Relaxed structures: Hf2Ti2AlN3

Biaxial strain was applied to Hf2Ti2AlN3 in the (0001) plane. Positive strain is tensile. Indices refer to the conventional cell of the ordered crystal (P-3m1). The atoms and the rest of the lattice relaxed, so that the only stress is the imposed one.

Hf2Ti2AlN3 (P-3m1), -0.75% biaxial strain in the (0001) plane, relaxed in PBEsol (Quantum ESPRESSO):
{"group": "P-3m1", "cell": {"a": 3.05, "c": 24.107}, "sites": [["Al", "2d", "1/3", "2/3", 0.2634], ["Hf", "2c", 0, 0, 0.1656], ["Hf", "2d", "1/3", "2/3", 0.0573], ["N", "1a", 0, 0, 0], ["N", "1b", 0, 0, 0.5], ["N", "2d", "1/3", "2/3", 0.6], ["N", "2d", "1/3", "2/3", 0.8887], ["Ti", "2c", 0, 0, 0.3547], ["Ti", "2d", "1/3", "2/3", 0.4492]]}

Hf2Ti2AlN3 (P-3m1), +0.75% biaxial strain in the (0001) plane, relaxed in PBEsol (Quantum ESPRESSO):
{"group": "P-3m1", "cell": {"a": 3.096, "c": 23.865}, "sites": [["Al", "2d", "1/3", "2/3", 0.2633], ["Hf", "2c", 0, 0, 0.1654], ["Hf", "2d", "1/3", "2/3", 0.0573], ["N", "1a", 0, 0, 0], ["N", "1b", 0, 0, 0.5], ["N", "2d", "1/3", "2/3", 0.6], ["N", "2d", "1/3", "2/3", 0.889], ["Ti", "2c", 0, 0, 0.3549], ["Ti", "2d", "1/3", "2/3", 0.4492]]}

Hf2Ti2AlN3 (P-3m1), +1.5% biaxial strain in the (0001) plane, relaxed in PBEsol (Quantum ESPRESSO):
{"group": "P-3m1", "cell": {"a": 3.119, "c": 23.749}, "sites": [["Al", "2d", "1/3", "2/3", 0.2632], ["Hf", "2c", 0, 0, 0.1652], ["Hf", "2d", "1/3", "2/3", 0.0572], ["N", "1a", 0, 0, 0], ["N", "1b", 0, 0, 0.5], ["N", "2d", "1/3", "2/3", 0.6], ["N", "2d", "1/3", "2/3", 0.8891], ["Ti", "2c", 0, 0, 0.3549], ["Ti", "2d", "1/3", "2/3", 0.4492]]}

Hf2Ti2AlN3 (P-3m1), +1.5% biaxial strain in the (0001) plane, other dimensions held, relaxed in PBEsol (Quantum ESPRESSO):
{"group": "P-3m1", "cell": {"a": 3.119, "c": 23.984}, "sites": [["Al", "2d", "1/3", "2/3", 0.2631], ["Hf", "2c", 0, 0, 0.1647], ["Hf", "2d", "1/3", "2/3", 0.0571], ["N", "1a", 0, 0, 0], ["N", "1b", 0, 0, 0.5], ["N", "2d", "1/3", "2/3", 0.5998], ["N", "2d", "1/3", "2/3", 0.8895], ["Ti", "2c", 0, 0, 0.3553], ["Ti", "2d", "1/3", "2/3", 0.4493]]}
